Relaxed structures: Sr2ZrTiO6

In Sr2ZrTiO6, every Ti atom was replaced by Nb, Sn, Hf or Pb. Each began in the structure of Sr2ZrTiO6, and the atoms and the lattice relaxed within its symmetry.

Sr2ZrTiO6 (Pm), relaxed in r2SCAN+rVV10:
{"group": "Pm", "cell": {"a": 5.877, "b": 3.88, "c": 8.128, "beta": 111.17}, "sites": [["O", "1a", 0.4526, 0, 0.8817], ["O", "1a", 0.5573, 0, 0.3758], ["O", "1a", 0.9858, 0, 0.2195], ["O", "1b", 0.0341, 0.5, 0.7549], ["O", "1b", 0.4619, 0.5, 0.6505], ["O", "1b", 0.5028, 0.5, 0.1011], ["Sr", "1a", 0.7481, 0, 0.6934], ["Sr", "1b", 0.2655, 0.5, 0.3299], ["Ti", "1b", 0.352, 0.5, 0.83], ["Zr", "1a", 0.6399, 0, 0.1631]]}

Sr2ZrTiO6 (Pm), relaxed in r2SCANh:
{"group": "Pm", "cell": {"a": 5.897, "b": 3.873, "c": 8.168, "beta": 111.07}, "sites": [["O", "1a", 0.2849, 0, 0.246], ["O", "1a", 0.4017, 0, 0.9004], ["O", "1a", 0.8127, 0, 0.3482], ["O", "1b", 0.1795, 0.5, 0.6266], ["O", "1b", 0.5739, 0.5, 0.1176], ["O", "1b", 0.7577, 0.5, 0.7757], ["Sr", "1a", 0.9319, 0, 0.6684], ["Sr", "1b", 0.0584, 0.5, 0.3099], ["Ti", "1a", 0.5251, 0, 0.1702], ["Zr", "1b", 0.4742, 0.5, 0.837]]}

Sr2ZrTiO6 (Pm), relaxed in HSE06:
{"group": "Pm", "cell": {"a": 5.912, "b": 3.866, "c": 8.19, "beta": 110.88}, "sites": [["O", "1a", 0.2874, 0, 0.2457], ["O", "1a", 0.4026, 0, 0.9015], ["O", "1a", 0.8126, 0, 0.348], ["O", "1b", 0.179, 0.5, 0.6284], ["O", "1b", 0.5764, 0.5, 0.1169], ["O", "1b", 0.7518, 0.5, 0.7719], ["Sr", "1a", 0.9298, 0, 0.6675], ["Sr", "1b", 0.0605, 0.5, 0.3129], ["Ti", "1a", 0.5269, 0, 0.1703], ["Zr", "1b", 0.4731, 0.5, 0.8369]]}

Sr2ZrSnO6 (Pm), relaxed in PBEsol:
{"group": "Pm", "cell": {"a": 6.053, "b": 3.892, "c": 8.249, "beta": 110.27}, "sites": [["O", "1a", 0.2381, 0, 0.2295], ["O", "1a", 0.4124, 0, 0.8994], ["O", "1a", 0.8236, 0, 0.3695], ["O", "1b", 0.1849, 0.5, 0.6343], ["O", "1b", 0.5947, 0.5, 0.1121], ["O", "1b", 0.743, 0.5, 0.7535], ["Sn", "1a", 0.5234, 0, 0.176], ["Sr", "1a", 0.9442, 0, 0.6776], ["Sr", "1b", 0.0562, 0.5, 0.319], ["Zr", "1b", 0.4794, 0.5, 0.8291]]}

Sr2ZrSnO6 (Pm), relaxed in r2SCAN+rVV10:
{"group": "Pm", "cell": {"a": 6.076, "b": 3.926, "c": 8.13, "beta": 110.26}, "sites": [["O", "1a", 0.2281, 0, 0.2209], ["O", "1a", 0.4206, 0, 0.8992], ["O", "1a", 0.8181, 0, 0.3694], ["O", "1b", 0.1909, 0.5, 0.6324], ["O", "1b", 0.5832, 0.5, 0.1153], ["O", "1b", 0.7546, 0.5, 0.7606], ["Sn", "1a", 0.5184, 0, 0.1764], ["Sr", "1a", 0.9538, 0, 0.684], ["Sr", "1b", 0.0475, 0.5, 0.3121], ["Zr", "1b", 0.4847, 0.5, 0.8297]]}

Sr2ZrSnO6 (Pm), relaxed in r2SCANh:
{"group": "Pm", "cell": {"a": 6.086, "b": 3.914, "c": 8.204, "beta": 110.19}, "sites": [["O", "1a", 0.2386, 0, 0.2267], ["O", "1a", 0.4187, 0, 0.9008], ["O", "1a", 0.8201, 0, 0.3665], ["O", "1b", 0.1878, 0.5, 0.6351], ["O", "1b", 0.5859, 0.5, 0.1138], ["O", "1b", 0.7457, 0.5, 0.7573], ["Sn", "1a", 0.5224, 0, 0.1752], ["Sr", "1a", 0.9461, 0, 0.6787], ["Sr", "1b", 0.054, 0.5, 0.3158], ["Zr", "1b", 0.4807, 0.5, 0.83]]}

Sr2ZrSnO6 (Pm), relaxed in HSE06:
{"group": "Pm", "cell": {"a": 6.096, "b": 3.907, "c": 8.251, "beta": 110.05}, "sites": [["O", "1a", 0.2449, 0, 0.2309], ["O", "1a", 0.4182, 0, 0.9016], ["O", "1a", 0.8215, 0, 0.3652], ["O", "1b", 0.186, 0.5, 0.6369], ["O", "1b", 0.5883, 0.5, 0.1122], ["O", "1b", 0.7393, 0.5, 0.7543], ["Sn", "1a", 0.5246, 0, 0.1749], ["Sr", "1a", 0.9405, 0, 0.6752], ["Sr", "1b", 0.0586, 0.5, 0.3188], ["Zr", "1b", 0.4781, 0.5, 0.8299]]}

Sr2HfZrO6 (Pm), relaxed in PBEsol:
{"group": "Pm", "cell": {"a": 5.969, "b": 3.874, "c": 8.427, "beta": 110.57}, "sites": [["Hf", "1a", 0.5246, 0, 0.1695], ["O", "1a", 0.2592, 0, 0.2441], ["O", "1a", 0.4019, 0, 0.8937], ["O", "1a", 0.8191, 0, 0.3656], ["O", "1b", 0.1813, 0.5, 0.633], ["O", "1b", 0.5946, 0.5, 0.1094], ["O", "1b", 0.7439, 0.5, 0.7575], ["Sr", "1a", 0.936, 0, 0.6696], ["Sr", "1b", 0.0638, 0.5, 0.3276], ["Zr", "1b", 0.4756, 0.5, 0.83]]}

Sr2HfZrO6 (Pm), relaxed in r2SCAN+rVV10:
{"group": "Pm", "cell": {"a": 5.973, "b": 3.897, "c": 8.421, "beta": 110.75}, "sites": [["Hf", "1b", 0.3518, 0.5, 0.8311], ["O", "1a", 0.4797, 0, 0.8897], ["O", "1a", 0.5535, 0, 0.3679], ["O", "1a", 0.9893, 0, 0.237], ["O", "1b", 0.0127, 0.5, 0.7609], ["O", "1b", 0.4488, 0.5, 0.6341], ["O", "1b", 0.5125, 0.5, 0.1068], ["Sr", "1a", 0.7348, 0, 0.6752], ["Sr", "1b", 0.2681, 0.5, 0.328], ["Zr", "1a", 0.6487, 0, 0.1693]]}

Sr2HfZrO6 (Pm), relaxed in r2SCANh:
{"group": "Pm", "cell": {"a": 6.005, "b": 3.896, "c": 8.436, "beta": 110.48}, "sites": [["Hf", "1a", 0.5243, 0, 0.1694], ["O", "1a", 0.2595, 0, 0.2425], ["O", "1a", 0.4057, 0, 0.8941], ["O", "1a", 0.8172, 0, 0.3643], ["O", "1b", 0.1832, 0.5, 0.6342], ["O", "1b", 0.5908, 0.5, 0.1092], ["O", "1b", 0.7438, 0.5, 0.7592], ["Sr", "1a", 0.9363, 0, 0.6702], ["Sr", "1b", 0.0634, 0.5, 0.3268], ["Zr", "1b", 0.4758, 0.5, 0.8301]]}

Sr2HfZrO6 (Pm), relaxed in HSE06:
{"group": "Pm", "cell": {"a": 6.029, "b": 3.893, "c": 8.444, "beta": 110.19}, "sites": [["Hf", "1a", 0.5265, 0, 0.1698], ["O", "1a", 0.2637, 0, 0.2448], ["O", "1a", 0.4065, 0, 0.8947], ["O", "1a", 0.8185, 0, 0.3636], ["O", "1b", 0.1821, 0.5, 0.6358], ["O", "1b", 0.5913, 0.5, 0.1081], ["O", "1b", 0.7378, 0.5, 0.7561], ["Sr", "1a", 0.9332, 0, 0.6686], ["Sr", "1b", 0.0666, 0.5, 0.3289], ["Zr", "1b", 0.4737, 0.5, 0.8296]]}

Sr2ZrPbO6 (Pm), relaxed in PBEsol:
{"group": "Pm", "cell": {"a": 6.112, "b": 3.915, "c": 8.377, "beta": 110.08}, "sites": [["O", "1a", 0.2189, 0, 0.2265], ["O", "1a", 0.4061, 0, 0.8895], ["O", "1a", 0.8315, 0, 0.3809], ["O", "1b", 0.1849, 0.5, 0.6356], ["O", "1b", 0.6161, 0.5, 0.1049], ["O", "1b", 0.7374, 0.5, 0.7464], ["Pb", "1a", 0.5215, 0, 0.1799], ["Sr", "1a", 0.9511, 0, 0.685], ["Sr", "1b", 0.0524, 0.5, 0.3258], ["Zr", "1b", 0.48, 0.5, 0.8254]]}

Sr2ZrPbO6 (Pm), relaxed in r2SCAN+rVV10:
{"group": "Pm", "cell": {"a": 6.163, "b": 3.962, "c": 8.128, "beta": 109.67}, "sites": [["O", "1a", 0.2009, 0, 0.208], ["O", "1a", 0.4193, 0, 0.8898], ["O", "1a", 0.8263, 0, 0.3826], ["O", "1b", 0.1925, 0.5, 0.6334], ["O", "1b", 0.6034, 0.5, 0.111], ["O", "1b", 0.7497, 0.5, 0.7513], ["Pb", "1a", 0.516, 0, 0.1851], ["Sr", "1a", 0.9663, 0, 0.6977], ["Sr", "1b", 0.0388, 0.5, 0.3157], ["Zr", "1b", 0.4867, 0.5, 0.8255]]}

Sr2ZrPbO6 (Pm), relaxed in r2SCANh:
{"group": "Pm", "cell": {"a": 6.15, "b": 3.943, "c": 8.29, "beta": 109.87}, "sites": [["O", "1a", 0.2162, 0, 0.2196], ["O", "1a", 0.4131, 0, 0.8912], ["O", "1a", 0.8273, 0, 0.3789], ["O", "1b", 0.1888, 0.5, 0.6359], ["O", "1b", 0.6078, 0.5, 0.1077], ["O", "1b", 0.7408, 0.5, 0.7497], ["Pb", "1a", 0.5205, 0, 0.1808], ["Sr", "1a", 0.9557, 0, 0.6886], ["Sr", "1b", 0.0478, 0.5, 0.3214], ["Zr", "1b", 0.4819, 0.5, 0.8262]]}

Sr2ZrPbO6 (Pm), relaxed in HSE06:
{"group": "Pm", "cell": {"a": 6.151, "b": 3.935, "c": 8.349, "beta": 109.87}, "sites": [["O", "1a", 0.2237, 0, 0.2251], ["O", "1a", 0.4119, 0, 0.8919], ["O", "1a", 0.8276, 0, 0.3769], ["O", "1b", 0.1877, 0.5, 0.6372], ["O", "1b", 0.6083, 0.5, 0.1061], ["O", "1b", 0.7364, 0.5, 0.7487], ["Pb", "1a", 0.5222, 0, 0.1793], ["Sr", "1a", 0.9505, 0, 0.6844], ["Sr", "1b", 0.0519, 0.5, 0.324], ["Zr", "1b", 0.4798, 0.5, 0.8263]]}

Sr2ZrNbO6 (Pm), held on the lattice of Sr2ZrTiO6, relaxed in r2SCAN:
{"group": "Pm", "cell": {"a": 5.905, "b": 3.88, "c": 8.188, "beta": 111.11}, "sites": [["Nb", "1a", 0.5104, 0, 0.1787], ["O", "1a", 0.2055, 0, 0.1956], ["O", "1a", 0.4222, 0, 0.9025], ["O", "1a", 0.8109, 0, 0.3652], ["O", "1b", 0.1955, 0.5, 0.6298], ["O", "1b", 0.5789, 0.5, 0.1166], ["O", "1b", 0.7748, 0.5, 0.776], ["Sr", "1a", 0.9551, 0, 0.6853], ["Sr", "1b", 0.0544, 0.5, 0.3138], ["Zr", "1b", 0.4923, 0.5, 0.8365]]}

Sr2ZrNbO6 (Pm), held on the lattice of Sr2ZrTiO6, relaxed in PBEsol:
{"group": "Pm", "cell": {"a": 5.863, "b": 3.849, "c": 8.165, "beta": 110.97}, "sites": [["Nb", "1b", 0.3337, 0.5, 0.8217], ["O", "1a", 0.4651, 0, 0.8834], ["O", "1a", 0.563, 0, 0.3705], ["O", "1a", 0.9995, 0, 0.2265], ["O", "1b", 0.0092, 0.5, 0.8007], ["O", "1b", 0.4487, 0.5, 0.6349], ["O", "1b", 0.5154, 0.5, 0.0971], ["Sr", "1a", 0.7418, 0, 0.684], ["Sr", "1b", 0.2687, 0.5, 0.3171], ["Zr", "1a", 0.6549, 0, 0.164]]}

Sr2ZrNbO6 (Pm), held on the lattice of Sr2ZrTiO6, relaxed in r2SCAN+rVV10:
{"group": "Pm", "cell": {"a": 5.877, "b": 3.88, "c": 8.127, "beta": 111.17}, "sites": [["Nb", "1b", 0.3282, 0.5, 0.8212], ["O", "1a", 0.0024, 0, 0.2192], ["O", "1a", 0.458, 0, 0.8826], ["O", "1a", 0.5693, 0, 0.3717], ["O", "1b", 0.0071, 0.5, 0.8096], ["O", "1b", 0.4425, 0.5, 0.6336], ["O", "1b", 0.5227, 0.5, 0.0977], ["Sr", "1a", 0.74, 0, 0.6888], ["Sr", "1b", 0.271, 0.5, 0.3123], ["Zr", "1a", 0.6588, 0, 0.1633]]}

Sr2ZrNbO6 (Pm), held on the lattice of Sr2ZrTiO6, relaxed in HSE06:
{"group": "Pm", "cell": {"a": 5.912, "b": 3.866, "c": 8.189, "beta": 110.88}, "sites": [["Nb", "1a", 0.5125, 0, 0.1788], ["O", "1a", 0.2122, 0, 0.1999], ["O", "1a", 0.4222, 0, 0.9033], ["O", "1a", 0.8109, 0, 0.3637], ["O", "1b", 0.195, 0.5, 0.6314], ["O", "1b", 0.5802, 0.5, 0.1153], ["O", "1b", 0.7681, 0.5, 0.7723], ["Sr", "1a", 0.9525, 0, 0.6833], ["Sr", "1b", 0.0562, 0.5, 0.3156], ["Zr", "1b", 0.4902, 0.5, 0.8364]]}
